Relaxed structures: Cs2AgSbI6

Hydrostatic pressure was applied to Cs2AgSbI6. The atoms and the lattice relaxed at each pressure.

Cs2AgSbI6 (P4/mmm), at 2 GPa, relaxed in PBE (VASP):
{"group": "P4/mmm", "cell": {"a": 5.911, "c": 11.761}, "sites": [["Ag", "1d", 0.5, 0.5, 0.5], ["Cs", "2g", 0, 0, 0.2757], ["I", "2e", 0, 0.5, 0.5], ["I", "2f", 0, 0.5, 0], ["I", "2h", 0.5, 0.5, 0.2509], ["Sb", "1c", 0.5, 0.5, 0]]}

Cs2AgSbI6 (P4/mmm), at 4 GPa, relaxed in PBE (VASP):
{"group": "P4/mmm", "cell": {"a": 5.805, "c": 11.416}, "sites": [["Ag", "1d", 0.5, 0.5, 0.5], ["Cs", "2g", 0, 0, 0.2688], ["I", "2e", 0, 0.5, 0.5], ["I", "2f", 0, 0.5, 0], ["I", "2h", 0.5, 0.5, 0.2536], ["Sb", "1c", 0.5, 0.5, 0]]}

Cs2AgSbI6 (P4/mmm), at 6 GPa, relaxed in PBE (VASP):
{"group": "P4/mmm", "cell": {"a": 5.715, "c": 11.21}, "sites": [["Ag", "1d", 0.5, 0.5, 0.5], ["Cs", "2g", 0, 0, 0.2659], ["I", "2e", 0, 0.5, 0.5], ["I", "2f", 0, 0.5, 0], ["I", "2h", 0.5, 0.5, 0.2544], ["Sb", "1c", 0.5, 0.5, 0]]}
